Relaxed structures: Hf6VC7

One point defect at a time was put into Hf6VC7: C vacancy (site 2 of 4); C vacancy (site 4 of 4); Hf vacancy (site 3 of 3). The perfect cell has 42 atoms. Its lattice was held, and the atoms relaxed.

Hf6VC7 (C2/m), relaxed in r2SCAN:
{"group": "C2/m", "cell": {"a": 5.613, "b": 3.241, "c": 18.52, "beta": 95.8}, "sites": [["C", "2d", 0, 0.5, 0.5], ["C", "4i", 0.0692, 0, 0.2074], ["C", "4i", 0.146, 0.5, 0.938], ["C", "4i", 0.2154, 0, 0.6464], ["Hf", "4i", 0.073, 0.5, 0.7195], ["Hf", "4i", 0.1423, 0, 0.4269], ["Hf", "4i", 0.2116, 0.5, 0.1342], ["V", "2a", 0, 0, 0]]}

Hf6VC7 (C2/m), relaxed in PBEsol:
{"group": "C2/m", "cell": {"a": 5.573, "b": 3.218, "c": 18.383, "beta": 95.8}, "sites": [["C", "2d", 0, 0.5, 0.5], ["C", "4i", 0.0692, 0, 0.2072], ["C", "4i", 0.1461, 0.5, 0.9385], ["C", "4i", 0.2154, 0, 0.6465], ["Hf", "4i", 0.073, 0.5, 0.7196], ["Hf", "4i", 0.1424, 0, 0.4268], ["Hf", "4i", 0.2115, 0.5, 0.134], ["V", "2a", 0, 0, 0]]}

A neutral C vacancy (site 2 of 4) in Hf6VC7 (C2/m), 42-atom cell, relaxed in r2SCAN:
41
Lattice="4.8611 -2.8066 0 4.8611 2.8066 0 -1.6204 0.9355 18.4248" pbc="T T T"
V 3.26 0.011 0.007
V 6.465 0.01 0.005
V 4.861 2.784 0.007
C 4.861 -0.929 1.14
C 3.247 1.867 1.14
C 6.475 1.868 1.14
Hf 3.241 -1.871 2.423
Hf 1.62 0.936 2.423
Hf 4.861 0.935 2.469
C 0 0.007 3.848
C 3.235 -0.003 3.848
C 6.487 -0.003 3.847
Hf 4.861 -1.013 5.101
Hf 1.687 -0.897 5.101
Hf 3.174 1.91 5.101
C 3.241 -1.871 6.516
C 1.62 0.935 6.516
Hf 3.172 -0.04 7.915
Hf 6.55 -0.04 7.915
Hf 0 0.08 7.915
C 1.626 -0.932 9.183
C 4.861 -0.942 9.183
C 3.235 1.874 9.183
Hf 3.241 -1.871 10.606
Hf 1.62 0.936 10.606
Hf 4.861 0.936 10.565
C 0 0.002 11.901
C 3.239 -0.001 11.901
C 6.483 -0.001 11.902
Hf 4.861 -0.934 13.272
Hf 3.242 1.87 13.274
Hf 6.48 1.87 13.272
C 1.621 0.936 14.603
C 4.86 0.936 14.6
C 8.102 0.935 14.603
Hf 0.003 0.002 15.963
Hf 3.24 -0.004 15.963
Hf 6.48 0.001 15.962
C 4.861 -0.935 17.282
C 3.241 1.871 17.286
C 6.481 1.871 17.282

A neutral C vacancy (site 2 of 4) in Hf6VC7 (C2/m), 42-atom cell, relaxed in PBEsol:
41
Lattice="4.8267 -2.7867 0 4.8267 2.7867 0 -1.6089 0.9289 18.2886" pbc="T T T"
V 3.23 0.007 0.007
V 6.425 0.006 0.006
V 4.827 2.772 0.007
C 4.826 -0.925 1.12
C 3.222 1.855 1.12
C 6.432 1.856 1.12
Hf 3.218 -1.858 2.409
Hf 1.609 0.929 2.409
Hf 4.827 0.929 2.446
C 0 0.008 3.812
C 3.211 -0.004 3.812
C 6.443 -0.004 3.812
Hf 4.827 -0.999 5.066
Hf 1.669 -0.894 5.066
Hf 3.157 1.893 5.066
C 3.218 -1.857 6.466
C 1.608 0.929 6.466
Hf 3.155 -0.036 7.851
Hf 6.498 -0.036 7.852
Hf 0 0.072 7.851
C 1.616 -0.925 9.119
C 4.827 -0.937 9.119
C 3.21 1.862 9.119
Hf 3.217 -1.858 10.522
Hf 1.609 0.929 10.522
Hf 4.827 0.929 10.486
C 0 0.002 11.818
C 3.216 -0.001 11.818
C 6.437 -0.001 11.819
Hf 4.827 -0.927 13.174
Hf 3.219 1.857 13.175
Hf 6.434 1.857 13.174
C 3.218 -1.858 14.501
C 1.609 0.929 14.501
C 4.826 0.929 14.499
Hf 0.002 0.002 15.847
Hf 3.217 -0.002 15.847
Hf 6.434 0.001 15.847
C 4.827 -0.928 17.165
C 3.218 1.858 17.166
C 6.435 1.857 17.165

A neutral C vacancy (site 4 of 4) in Hf6VC7 (C2/m), 42-atom cell, relaxed in r2SCAN:
41
Lattice="4.8611 -2.8066 0 4.8611 2.8066 0 -1.6204 0.9355 18.4248" pbc="T T T"
C 1.621 -0.935 1.156
C 4.861 -0.936 1.156
Hf 3.241 -1.784 2.538
Hf 1.545 0.892 2.538
Hf 4.936 0.892 2.538
C 0.004 0.002 3.805
C 3.241 -0.005 3.805
C 6.477 0.002 3.804
Hf 1.62 -0.936 5.222
Hf 4.861 -0.935 5.222
Hf 3.241 1.871 5.169
C 3.241 -1.868 6.513
C 1.618 0.934 6.513
C 4.863 0.934 6.514
Hf 3.241 0.002 7.877
Hf 6.483 -0.001 7.88
Hf 4.859 2.805 7.877
C 1.62 -0.935 9.211
C 4.861 -0.936 9.211
C 3.241 1.871 9.208
Hf 3.243 -1.869 10.557
Hf 1.62 0.933 10.557
Hf 4.86 0.936 10.557
C 0 0 11.9
C 3.241 0 11.9
C 6.481 0 11.91
Hf 4.866 -0.933 13.236
Hf 3.236 1.874 13.235
Hf 6.481 1.866 13.236
C 3.246 -1.868 14.601
C 1.62 0.929 14.601
C 4.856 0.939 14.601
Hf 0 0 15.864
Hf 3.241 0 15.864
Hf 6.481 0 16
C 4.867 -0.932 17.313
C 3.235 1.874 17.313
C 6.481 1.864 17.313
V 3.486 -1.73 18.37
V 1.62 0.653 18.37
V 4.616 1.077 18.37

A neutral C vacancy (site 4 of 4) in Hf6VC7 (C2/m), 42-atom cell, relaxed in PBEsol:
41
Lattice="4.8267 -2.7867 0 4.8267 2.7867 0 -1.6089 0.9289 18.2886" pbc="T T T"
C 1.609 -0.929 1.143
C 4.827 -0.929 1.143
Hf 3.218 -1.778 2.511
Hf 1.54 0.889 2.511
Hf 4.896 0.889 2.511
C 0.006 0.003 3.775
C 3.218 -0.007 3.775
C 6.43 0.003 3.774
Hf 3.218 1.858 5.126
Hf 1.609 -0.929 5.177
Hf 4.827 -0.929 5.177
C 3.218 -1.855 6.466
C 1.607 0.927 6.466
C 4.829 0.928 6.466
Hf 3.218 0.002 7.817
Hf 6.437 -0.001 7.819
Hf 4.825 2.786 7.817
C 1.609 -0.929 9.143
C 4.827 -0.929 9.143
C 3.218 1.858 9.141
Hf 3.219 -1.856 10.48
Hf 1.608 0.927 10.48
Hf 4.825 0.93 10.48
C 0 0 11.813
C 3.218 0 11.813
C 6.436 0 11.821
Hf 4.83 -0.927 13.143
Hf 3.214 1.86 13.143
Hf 6.435 1.853 13.143
C 3.222 -1.855 14.494
C 1.609 0.924 14.494
C 4.822 0.932 14.493
Hf 0 0 15.757
Hf 3.218 0 15.757
Hf 6.435 0 15.879
C 4.836 -0.923 17.19
C 6.435 1.847 17.19
C 3.208 1.863 17.191
V 3.446 -1.726 18.235
V 1.609 0.665 18.235
V 4.598 1.061 18.235

A neutral Hf vacancy (site 3 of 3) in Hf6VC7 (C2/m), 42-atom cell, relaxed in r2SCAN:
41
Lattice="4.8611 -2.8066 0 4.8611 2.8066 0 -1.6204 0.9355 18.4248" pbc="T T T"
V 3.314 0.042 0.077
V 6.408 0.042 0.076
V 4.861 2.722 0.077
C 4.861 -1.006 1.017
C 1.681 -0.9 1.017
C 3.18 1.906 1.017
Hf 3.241 -1.871 2.525
Hf 1.62 0.936 2.525
C 3.144 -0.056 3.844
C 6.578 -0.056 3.844
C 0 0.112 3.844
Hf 4.861 -0.911 5.144
Hf 3.262 1.859 5.144
Hf 6.46 1.859 5.144
C 3.241 -1.871 6.526
C 1.621 0.936 6.526
C 4.861 0.936 6.478
Hf 0 0.015 7.859
Hf 3.228 -0.008 7.859
Hf 6.494 -0.007 7.859
C 1.621 -0.935 9.21
C 4.861 -0.936 9.21
C 3.241 1.871 9.212
Hf 3.241 -1.871 10.564
Hf 1.621 0.936 10.564
Hf 4.861 0.936 10.554
C 0.001 0.002 11.913
C 3.24 -0.002 11.913
C 6.481 0 11.913
Hf 1.62 -0.936 13.26
Hf 4.861 -0.935 13.26
Hf 3.241 1.871 13.269
C 1.622 0.937 14.611
C 4.859 0.937 14.61
C 8.102 0.933 14.611
Hf 0.011 0.007 15.973
Hf 3.24 -0.013 15.973
Hf 6.471 0.006 15.973
C 1.62 -0.935 17.26
C 4.861 -0.935 17.26
C 3.241 1.871 17.295

A neutral Hf vacancy (site 3 of 3) in Hf6VC7 (C2/m), 42-atom cell, relaxed in PBEsol:
41
Lattice="4.8267 -2.7867 0 4.8267 2.7867 0 -1.6089 0.9289 18.2886" pbc="T T T"
V 3.292 0.043 0.068
V 6.361 0.043 0.068
V 4.827 2.7 0.068
C 4.826 -0.979 1.024
C 1.652 -0.904 1.024
C 3.174 1.883 1.024
Hf 3.218 -1.858 2.485
Hf 1.609 0.929 2.485
C 3.138 -0.046 3.803
C 6.515 -0.046 3.804
C 0 0.092 3.803
Hf 4.827 -0.908 5.102
Hf 3.236 1.847 5.102
Hf 6.417 1.847 5.102
C 4.827 0.929 6.426
C 3.218 -1.858 6.468
C 1.609 0.929 6.468
Hf 0 0.013 7.798
Hf 3.207 -0.007 7.798
Hf 6.447 -0.007 7.798
C 1.61 -0.929 9.139
C 4.827 -0.93 9.139
C 3.217 1.858 9.14
Hf 3.218 -1.858 10.486
Hf 1.609 0.929 10.486
Hf 4.827 0.929 10.478
C 0.001 0.001 11.827
C 3.217 -0.001 11.827
C 6.435 0 11.827
Hf 1.609 -0.929 13.167
Hf 4.827 -0.929 13.167
Hf 3.218 1.858 13.173
C 1.611 0.93 14.51
C 4.824 0.93 14.509
C 8.044 0.926 14.51
Hf 0.009 0.006 15.86
Hf 3.217 -0.011 15.86
Hf 6.426 0.006 15.86
C 1.608 -0.929 17.157
C 4.826 -0.929 17.157
C 3.218 1.858 17.176
